Relaxed structures: Ga3AlO6

A uniaxial stress strained Ga3AlO6 along [001]. Positive strain is tensile. Indices refer to the conventional cell of the ordered crystal (Cm). The atoms and the rest of the lattice relaxed, so that the only stress is the imposed one.

Ga3AlO6 (Cm), -1.5% uniaxial strain along [001], relaxed in PBEsol (VASP):
{"group": "Cm", "cell": {"a": 12.293, "b": 3.024, "c": 5.681, "beta": 103.01}, "sites": [["Al", "2a", 0.0874, 0, 0.7916], ["Ga", "2a", 0.1589, 0.5, 0.3125], ["Ga", "2a", 0.3419, 0, 0.6858], ["Ga", "2a", 0.4125, 0.5, 0.2064], ["O", "2a", 0.0079, 0.5, 0.7473], ["O", "2a", 0.1603, 0, 0.0984], ["O", "2a", 0.1715, 0, 0.5692], ["O", "2a", 0.3259, 0.5, 0.4359], ["O", "2a", 0.3358, 0.5, 0.8925], ["O", "2a", 0.4978, 0, 0.2603]]}

Ga3AlO6 (Cm), +1.5% uniaxial strain along [001], relaxed in PBEsol (VASP):
{"group": "Cm", "cell": {"a": 12.1, "b": 3.025, "c": 5.854, "beta": 104.11}, "sites": [["Al", "2a", 0.4079, 0.5, 0.2043], ["Ga", "2a", 0.093, 0, 0.798], ["Ga", "2a", 0.1566, 0.5, 0.3152], ["Ga", "2a", 0.3425, 0, 0.6862], ["O", "2a", 0.0056, 0.5, 0.7423], ["O", "2a", 0.1651, 0, 0.112], ["O", "2a", 0.1731, 0, 0.5619], ["O", "2a", 0.3291, 0.5, 0.4321], ["O", "2a", 0.3382, 0.5, 0.8974], ["O", "2a", 0.489, 0, 0.2505]]}

Ga3AlO6 (Cm), +3% uniaxial strain along [001], relaxed in PBEsol (VASP):
{"group": "Cm", "cell": {"a": 12.003, "b": 3.025, "c": 5.941, "beta": 104.62}, "sites": [["Al", "2a", 0.0945, 0, 0.7977], ["Ga", "2a", 0.157, 0.5, 0.3142], ["Ga", "2a", 0.344, 0, 0.6846], ["Ga", "2a", 0.4043, 0.5, 0.2], ["O", "2a", 0.0126, 0.5, 0.7508], ["O", "2a", 0.1628, 0, 0.1042], ["O", "2a", 0.1704, 0, 0.567], ["O", "2a", 0.3275, 0.5, 0.4393], ["O", "2a", 0.3341, 0.5, 0.8864], ["O", "2a", 0.4928, 0, 0.2559]]}

Ga3AlO6 (Cm), +3% uniaxial strain along [001], other dimensions held, relaxed in PBEsol (VASP):
{"group": "Cm", "cell": {"a": 12.217, "b": 3.025, "c": 5.941, "beta": 103.97}, "sites": [["Al", "2a", 0.0923, 0, 0.7966], ["Ga", "2a", 0.157, 0.5, 0.3146], ["Ga", "2a", 0.3437, 0, 0.6838], ["Ga", "2a", 0.4068, 0.5, 0.2011], ["O", "2a", 0.0114, 0.5, 0.7486], ["O", "2a", 0.1597, 0, 0.1027], ["O", "2a", 0.1715, 0, 0.57], ["O", "2a", 0.3262, 0.5, 0.436], ["O", "2a", 0.3373, 0.5, 0.8879], ["O", "2a", 0.4941, 0, 0.2588]]}
